Relaxed structures: CdIn2GeAs4

In CdIn2GeAs4, one Ge atom in 4 was replaced by Sn, Sb or Pb. All runs used one cell of 32 atoms, in which the atoms and the lattice relaxed.

Sn substituting for Ge in CdIn2GeAs4 (I-42m), 1 in 4, relaxed in r2SCAN (VASP):
{"group": "I-4m2", "cell": {"a": 8.592, "c": 23.645}, "sites": [["As", "8i", 0, 0.2343, 0.4405], ["As", "8i", 0, 0.2469, 0.9362], ["As", "8i", 0, 0.2619, 0.6928], ["As", "8i", 0, 0.2678, 0.1896], ["Cd", "4e", 0, 0, 0.2465], ["Cd", "4f", 0, 0.5, 0.0003], ["Ge", "2b", 0, 0, 0.5], ["Ge", "2c", 0, 0.5, 0.25], ["Ge", "2d", 0, 0.5, 0.75], ["In", "16j", 0.2463, 0.2467, 0.6264], ["Sn", "2a", 0, 0, 0]]}

Sn substituting for Ge in CdIn2GeAs4 (I-42m), 1 in 4, relaxed in PBEsol (VASP):
{"group": "I-4m2", "cell": {"a": 8.563, "c": 23.582}, "sites": [["As", "8i", 0, 0.236, 0.4406], ["As", "8i", 0, 0.2487, 0.9364], ["As", "8i", 0, 0.2602, 0.6929], ["As", "8i", 0, 0.2662, 0.1896], ["Cd", "4e", 0, 0, 0.2465], ["Cd", "4f", 0, 0.5, 0.0005], ["Ge", "2b", 0, 0, 0.5], ["Ge", "2c", 0, 0.5, 0.25], ["Ge", "2d", 0, 0.5, 0.75], ["In", "16j", 0.2464, 0.2466, 0.6264], ["Sn", "2a", 0, 0, 0]]}

Sb substituting for Ge in CdIn2GeAs4 (I-42m), 1 in 4, relaxed in r2SCAN (VASP):
{"group": "I-4m2", "cell": {"a": 8.612, "c": 23.749}, "sites": [["As", "8i", 0, 0.2338, 0.4403], ["As", "8i", 0, 0.2535, 0.9351], ["As", "8i", 0, 0.2607, 0.6937], ["As", "8i", 0, 0.2682, 0.1894], ["Cd", "4e", 0, 0, 0.2455], ["Cd", "4f", 0, 0.5, 0.0017], ["Ge", "2b", 0, 0, 0.5], ["Ge", "2c", 0, 0.5, 0.25], ["Ge", "2d", 0, 0.5, 0.75], ["In", "16j", 0.245, 0.2452, 0.6271], ["Sb", "2a", 0, 0, 0]]}

Sb substituting for Ge in CdIn2GeAs4 (I-42m), 1 in 4, relaxed in PBEsol (VASP):
{"group": "I-4m2", "cell": {"a": 8.58, "c": 23.673}, "sites": [["As", "8i", 0, 0.2357, 0.4404], ["As", "8i", 0, 0.2536, 0.9356], ["As", "8i", 0, 0.2599, 0.6929], ["As", "8i", 0, 0.265, 0.19], ["Cd", "4e", 0, 0, 0.2469], ["Cd", "4f", 0, 0.5, 0.0021], ["Ge", "2b", 0, 0, 0.5], ["Ge", "2c", 0, 0.5, 0.25], ["Ge", "2d", 0, 0.5, 0.75], ["In", "16j", 0.2449, 0.2467, 0.373], ["Sb", "2a", 0, 0, 0]]}

Pb substituting for Ge in CdIn2GeAs4 (I-42m), 1 in 4, relaxed in r2SCAN (VASP):
{"group": "I-4m2", "cell": {"a": 8.611, "c": 23.725}, "sites": [["As", "8i", 0, 0.2342, 0.4404], ["As", "8i", 0, 0.2534, 0.9341], ["As", "8i", 0, 0.2604, 0.6938], ["As", "8i", 0, 0.2688, 0.1893], ["Cd", "4e", 0, 0, 0.2451], ["Cd", "4f", 0, 0.5, 0.0006], ["Ge", "2b", 0, 0, 0.5], ["Ge", "2c", 0, 0.5, 0.25], ["Ge", "2d", 0, 0.5, 0.75], ["In", "16j", 0.245, 0.2453, 0.6271], ["Pb", "2a", 0, 0, 0]]}

Pb substituting for Ge in CdIn2GeAs4 (I-42m), 1 in 4, relaxed in PBEsol (VASP):
{"group": "I-4m2", "cell": {"a": 8.576, "c": 23.664}, "sites": [["As", "8i", 0, 0.2358, 0.4405], ["As", "8i", 0, 0.2548, 0.9343], ["As", "8i", 0, 0.2588, 0.6939], ["As", "8i", 0, 0.2672, 0.1893], ["Cd", "4e", 0, 0, 0.245], ["Cd", "4f", 0, 0.5, 0.0007], ["Ge", "2b", 0, 0, 0.5], ["Ge", "2c", 0, 0.5, 0.25], ["Ge", "2d", 0, 0.5, 0.75], ["In", "16j", 0.2449, 0.2453, 0.627], ["Pb", "2a", 0, 0, 0]]}
